Relaxed structures: Pt2Al3

One point defect at a time was put into strained Pt2Al3: Al vacancy (11-fold site); O interstitial. The perfect cell has 30 atoms. Its lattice was held, and the atoms relaxed.

A neutral Al vacancy (11-fold site) in Pt2Al3 (P-3m1), under -0.8% of biaxial strain in the (0001) plane, 30-atom cell, relaxed in PBEsol:
{"group": "P31m", "cell": {"a": 7.229, "c": 10.417}, "sites": [["Al", "1a", 0, 0, 0.8212], ["Al", "2b", "1/3", "2/3", 0.3212], ["Al", "2b", "1/3", "2/3", 0.8239], ["Al", "3c", 0, 0.3118, 0.1838], ["Al", "3c", 0, 0.3338, 0.6768], ["Al", "3c", 0, 0.6644, 0.0043], ["Al", "3c", 0, 0.6749, 0.4889], ["Pt", "1a", 0, 0, 0.0714], ["Pt", "1a", 0, 0, 0.5821], ["Pt", "2b", "1/3", "2/3", 0.0839], ["Pt", "2b", "1/3", "2/3", 0.5856], ["Pt", "3c", 0, 0.3349, 0.9167], ["Pt", "3c", 0, 0.3444, 0.4206]]}

A neutral O interstitial in Pt2Al3 (P-3m1), under -0.8% of biaxial strain in the (0001) plane, 30-atom cell, relaxed in PBEsol:
31
Lattice="0 7.2288 0 -6.2604 -3.6144 0 0 0 10.4173" pbc="T T T"
Pt -0.067 2.36 0.836
Pt -2.154 -1.239 0.855
Pt -4.241 2.375 0.855
Al -4.208 -2.395 1.842
Al -2.187 1.219 1.842
Al -0.067 4.739 1.804
Al -2.056 -1.1 3.343
Al -0.067 2.328 3.338
Al -4.339 2.515 3.343
O -0.067 6.501 3.416
Pt -4.159 -2.352 4.355
Pt -2.236 1.262 4.355
Pt -0.067 4.585 4.403
Al -0.067 0.026 5.17
Al -4.208 -0.013 5.254
Al -2.187 3.601 5.254
Pt -2.127 -1.207 6.072
Pt -4.268 2.407 6.072
Pt -0.067 2.404 6.082
Al -4.262 -2.439 7.052
Al -2.133 1.176 7.052
Al -0.067 4.839 7.068
Al -2.152 -1.229 8.575
Al -4.243 2.386 8.575
Al -0.067 2.377 8.57
Pt -0.067 4.783 9.55
Pt -4.235 -2.439 9.551
Pt -2.16 1.175 9.551
Al -4.238 -0.03 10.399
Al -0.067 -0.033 10.416
Al -2.157 3.585 10.399
